Relaxed structures: MoCrS2Se2

One point defect at a time was put into MoCrS2Se2: Se-on-S antisite (next to 3 Cr); Cr vacancy; Se vacancy (next to 3 Cr). The perfect cell has 24 atoms. Its lattice was held, and the atoms relaxed.

MoCrS2Se2 (P3m1), relaxed in rev-vdW-DF2 (VASP):
{"group": "P3m1", "cell": {"a": 3.183, "c": 12.632}, "sites": [["Cr", "1a", 0, 0, 0.2645], ["Mo", "1a", 0, 0, 0.7357], ["S", "1b", "1/3", "2/3", 0.3759], ["S", "1c", "2/3", "1/3", 0.613], ["Se", "1b", "1/3", "2/3", 0.1383], ["Se", "1c", "2/3", "1/3", 0.8727]]}

A neutral Se-on-S antisite (next to 3 Cr) in MoCrS2Se2 (P3m1), 24-atom cell, relaxed in rev-vdW-DF2 (VASP):
{"group": "P3m1", "cell": {"a": 6.366, "c": 12.632}, "sites": [["Cr", "1c", "2/3", "1/3", 0.7386], ["Cr", "3d", 0.1692, 0.3384, 0.7385], ["Mo", "1c", "2/3", "1/3", 0.262], ["Mo", "3d", 0.1667, 0.3334, 0.2627], ["S", "1b", "1/3", "2/3", 0.3857], ["S", "3d", 0.3343, 0.1671, 0.3851], ["S", "3d", 0.5002, 0.0003, 0.6271], ["Se", "1a", 0, 0, 0.6144], ["Se", "1a", 0, 0, 0.8612], ["Se", "1b", "1/3", "2/3", 0.1258], ["Se", "3d", 0.3328, 0.1664, 0.1255], ["Se", "3d", 0.5001, 0.0003, 0.8652]]}

A neutral Cr vacancy in MoCrS2Se2 (P3m1), 24-atom cell, spin-polarized, relaxed in rev-vdW-DF2 (VASP):
{"group": "P3m1", "cell": {"a": 6.366, "c": 12.632}, "sites": [["Cr", "3d", 0.3191, 0.1595, 0.7231], ["Mo", "1b", "1/3", "2/3", 0.2695], ["Mo", "3d", 0.3332, 0.1666, 0.2702], ["S", "1a", 0, 0, 0.3935], ["S", "1c", "2/3", "1/3", 0.6173], ["S", "3d", 0.0007, 0.5003, 0.3922], ["S", "3d", 0.1704, 0.3409, 0.6241], ["Se", "1a", 0, 0, 0.1332], ["Se", "1c", "2/3", "1/3", 0.8463], ["Se", "3d", 0.1575, 0.315, 0.86], ["Se", "3d", 0.5003, 0.0005, 0.1324]]}

A neutral Se vacancy (next to 3 Cr) in MoCrS2Se2 (P3m1), 24-atom cell, spin-polarized, relaxed in rev-vdW-DF2 (VASP) (doubtful):
{"group": "P3m1", "cell": {"a": 6.366, "c": 12.632}, "sites": [["Cr", "1c", "2/3", "1/3", 0.7342], ["Cr", "3d", 0.1803, 0.3606, 0.7284], ["Mo", "1c", "2/3", "1/3", 0.2659], ["Mo", "3d", 0.1667, 0.3334, 0.2658], ["S", "1a", 0, 0, 0.6468], ["S", "1b", "1/3", "2/3", 0.3882], ["S", "3d", 0.3327, 0.1664, 0.3883], ["S", "3d", 0.5017, 0.0034, 0.6177], ["Se", "1b", "1/3", "2/3", 0.1287], ["Se", "3d", 0.0017, 0.5009, 0.8622], ["Se", "3d", 0.333, 0.1665, 0.1284]]}
